Orthorhombic NbPdGe from first principles

NbPdGe was built from NbPdSi (Pnma) by replacing Si by Ge.

How was it computed?
The geometry is from r2SCAN (VASP, 500 eV cutoff) under symmetry constraints. Values from PBEsol (VASP) and the machine-learned potential PET-OMat-S follow a separate relaxation.

Computing times, on virtual CPUs of a shared AMD EPYC server
Method | k-points | One run
r2SCAN (VASP) | 5×8×4 | 3.6 min on 8 CPUs
PBEsol (VASP) | 5×8×4 | 2.6 min on 6 CPUs
MS1 (VASP) | 5×8×4 | 5.3 min on 6 CPUs
PET-OMat-S | n/a | under 1 s on 1 CPU
One run is the wall time to compute the 12-atom cell from scratch, at fixed geometry with those k-points, plus any analysis of its bands, orbitals and charges, which differs between methods.

The density of states is a broadened average over interpolated bands, and can be 20% or more from the value at the Fermi level itself. The k-mesh alone can make changes of about 3% in the density of states, so its trend here is hardly resolved.

Where are the atoms?
The crystal is orthorhombic (Pnma). Its primitive cell in fractional coordinates:
a, b, c = 6.563, 3.8, 7.635 Å; α, β, γ = 90°, 90°, 90°
Ge 0.7683 0.25 0.366
Ge 0.2317 0.75 0.634
Ge 0.7317 0.75 0.866
Ge 0.2683 0.25 0.134
Nb 0.5287 0.25 0.6596
Nb 0.4713 0.75 0.3404
Nb 0.9713 0.75 0.1596
Nb 0.0287 0.25 0.8404
Pd 0.6485 0.25 0.0619
Pd 0.3515 0.75 0.9381
Pd 0.8515 0.75 0.5619
Pd 0.1485 0.25 0.4381

What does the calculation predict?
Method | Formation energy (eV/atom) | Volume per atom (Å³) | Bulk modulus (GPa) | Density of states within 0.4 eV of E_F (states/eV per atom)
r2SCAN | −0.527 | 15.87 | n/a | 0.54
PBEsol | −0.561 | 15.55 | n/a | 0.60
PET-OMat-S | −0.507 | 16.17 | 175 | n/a

It has no band gap in r2SCAN, and the states at the Fermi level are mainly Nb d and Pd d.

What is known of its stability?
At 0 K, PET-OMat-S finds no imaginary vibration in a supercell of 48 atoms.